Relaxed structures: Sc3As2S

Films of Sc3As2S were cut with (001) or (010) faces. Each has the bulk's composition, and bare surfaces. Indices refer to the conventional cell of the ordered crystal (Immm). On the cubic axes of the simpler crystal in which S and As aren't told apart, (001) is of the type {110} and (010) is of the type {100}. The in-plane lattice was held at the bulk's, and all atoms relaxed.

Sc3As2S (Immm), relaxed in PBEsol:
{"group": "Immm", "cell": {"a": 3.765, "b": 5.333, "c": 11.298}, "sites": [["As", "4j", 0, 0.5, 0.3326], ["S", "2d", 0, 0.5, 0], ["Sc", "2a", 0, 0, 0], ["Sc", "4i", 0, 0, 0.3356]]}

Sc3As2S (Immm), relaxed in r2SCAN+rVV10:
{"group": "Immm", "cell": {"a": 3.799, "b": 5.377, "c": 11.399}, "sites": [["As", "4j", 0, 0.5, 0.3331], ["S", "2d", 0, 0.5, 0], ["Sc", "2a", 0, 0, 0], ["Sc", "4i", 0, 0, 0.334]]}

The (001) surface of Sc3As2S (Immm), 11.3 Å film, relaxed in r2SCAN:
12
Lattice="5.3943 0 0 0 3.8119 0 0 0 22.433" pbc="T T F"
As 2.697 0 6.308
Sc 0 0 6.747
Sc 2.697 1.906 8.264
S 0 1.906 8.403
As 2.697 0 10.218
Sc 0 0 10.322
Sc 2.697 1.906 12.111
As 0 1.906 12.215
S 2.697 0 14.03
Sc 0 0 14.169
Sc 2.697 1.906 15.686
As 0 1.906 16.125

The (001) surface of Sc3As2S (Immm), 11.3 Å film, relaxed in PBEsol:
12
Lattice="5.3327 0 0 0 3.7654 0 0 0 22.433" pbc="T T F"
As 2.666 0 6.338
Sc 0 0 6.802
Sc 2.666 1.883 8.314
S 0 1.883 8.447
As 2.666 0 10.231
Sc 0 0 10.311
Sc 2.666 1.883 12.122
As 0 1.883 12.202
S 2.666 0 13.986
Sc 0 0 14.119
Sc 2.666 1.883 15.631
As 0 1.883 16.095

The (001) surface of Sc3As2S (Immm), 11.3 Å film, relaxed in r2SCAN+rVV10:
12
Lattice="5.3773 0 0 0 3.7994 0 0 0 22.433" pbc="T T F"
As 2.689 0 6.314
Sc 0 0 6.752
Sc 2.689 1.9 8.275
S 0 1.9 8.413
As 2.689 0 10.221
Sc 0 0 10.32
Sc 2.689 1.9 12.113
As 0 1.9 12.212
S 2.689 0 14.02
Sc 0 0 14.158
Sc 2.689 1.9 15.681
As 0 1.9 16.119

The (010) surface of Sc3As2S (Immm), 10.7 Å film, relaxed in r2SCAN:
24
Lattice="11.4361 0 0 0 3.8119 0 0 0 20.9992" pbc="T T F"
As 3.793 0 6.306
As 7.643 0 6.306
S 0 0 6.439
Sc 1.919 1.906 6.623
Sc 5.718 1.906 6.602
Sc 9.517 1.906 6.623
Sc 3.823 0 9.113
Sc 7.613 0 9.113
S 5.718 1.906 9.148
Sc 0 0 9.175
As 1.912 1.906 9.202
As 9.524 1.906 9.202
As 3.806 0 11.797
As 7.631 0 11.797
Sc 5.718 1.906 11.824
S 0 0 11.852
Sc 1.895 1.906 11.886
Sc 9.541 1.906 11.886
Sc 0 0 14.398
Sc 3.799 0 14.376
Sc 7.637 0 14.376
S 5.718 1.906 14.56
As 1.925 1.906 14.694
As 9.511 1.906 14.694

The (010) surface of Sc3As2S (Immm), 10.7 Å film, relaxed in PBEsol:
24
Lattice="11.2983 0 0 0 3.7654 0 0 0 20.9992" pbc="T T F"
As 3.744 0 6.338
As 7.554 0 6.338
S 0 0 6.491
Sc 5.649 1.883 6.647
Sc 1.879 1.883 6.666
Sc 9.42 1.883 6.666
Sc 3.795 0 9.12
Sc 7.503 0 9.12
Sc 0 0 9.2
As 1.896 1.883 9.226
S 5.649 1.883 9.165
As 9.402 1.883 9.226
S 0 0 11.834
As 3.753 0 11.773
As 7.545 0 11.773
Sc 5.649 1.883 11.799
Sc 1.854 1.883 11.879
Sc 9.444 1.883 11.879
Sc 3.771 0 14.333
Sc 7.528 0 14.333
Sc 0 0 14.353
S 5.649 1.883 14.508
As 1.905 1.883 14.662
As 9.393 1.883 14.662

The (010) surface of Sc3As2S (Immm), 10.7 Å film, relaxed in r2SCAN+rVV10:
24
Lattice="11.3988 0 0 0 3.7994 0 0 0 20.9992" pbc="T T F"
As 3.78 0 6.314
As 7.619 0 6.314
S 0 0 6.449
Sc 1.909 1.9 6.63
Sc 5.699 1.9 6.608
Sc 9.49 1.9 6.63
Sc 3.813 0 9.116
Sc 7.585 0 9.116
Sc 0 0 9.181
As 1.907 1.9 9.207
S 5.699 1.9 9.151
As 9.492 1.9 9.207
S 0 0 11.848
As 3.792 0 11.793
As 7.607 0 11.793
Sc 5.699 1.9 11.818
Sc 1.886 1.9 11.883
Sc 9.513 1.9 11.883
Sc 0 0 14.391
Sc 3.791 0 14.369
Sc 7.608 0 14.369
S 5.699 1.9 14.55
As 1.92 1.9 14.685
As 9.479 1.9 14.685
